Computed properties of CaTl2Bi2 (I4/mmm)

CaTl2Bi2 was built from CaIn2Bi2 (P63/mmc; itself a constructed crystal) by replacing In by Tl, then relaxing it anew from a structure of space group I4/mmm.

Structure relaxed by PBEsol in our DFT code. Relaxed separately: the hybrid HSE06 (our DFT code), the machine-learned potential PET-MAD-S 1.6 and r2SCAN (VASP).

Computing times, on virtual CPUs of a shared AMD EPYC server
Method | k-points | One run
PBEsol (our DFT code) | 8×8×8 | 31 s on 1 CPU
r2SCAN (VASP) | 8×8×8 | not given
r2SCAN-L (VASP) | 8×8×8 | not given
HSE06 (our DFT code) | 8×8×8 | 37 s on 8 CPUs
HISS (our DFT code) | 8×8×8 | 37 s on 8 CPUs
PET-MAD-S 1.6 | n/a | under 1 s on 1 CPU
One run is the wall time to compute the 5-atom cell from scratch, at fixed geometry with those k-points, plus any analysis of its bands, orbitals and charges, which differs between methods.

A machine-learned potential finds that this structure, once disturbed, distorts and gains at least 55 meV per atom. HSE06 tends to make a metal's bands too wide and its moments too large, so a GGA is often nearer to measurement. The density of states is a broadened average over interpolated bands, and can be 20% or more from the value at the Fermi level itself.

The crystal is tetragonal, I4/mmm (No. 139), with a = 4.437 Å, c = 16.353 Å. Its sites are Ca 2a (0, 0, 0); Tl 4d (0, 1/2, 1/4); Bi 4e (0, 0, 0.4077).

At 0 K, PBEsol finds it unstable against strain. In PBEsol another structure, of space group Cmcm, lies 85 meV/atom lower.

Formation energy (eV/atom): PBEsol gives −0.236, HSE06 gives −0.249, PET-MAD-S 1.6 gives −0.261, r2SCAN gives −0.279
Volume per atom (Å³): PBEsol gives 32.19, HSE06 gives 33.63, PET-MAD-S 1.6 gives 33.63, r2SCAN gives 33.72
Density of states at E_F (states/eV per atom): PBEsol gives 0.51, HSE06 gives 0.45, r2SCAN gives 0.47
Highest phonon at Γ (cm⁻¹): PBEsol gives 126, PET-MAD-S 1.6 gives 116

It has no band gap in PBEsol, and the states at the Fermi level are mainly Bi p and Tl p. It has none in HSE06 or HISS either.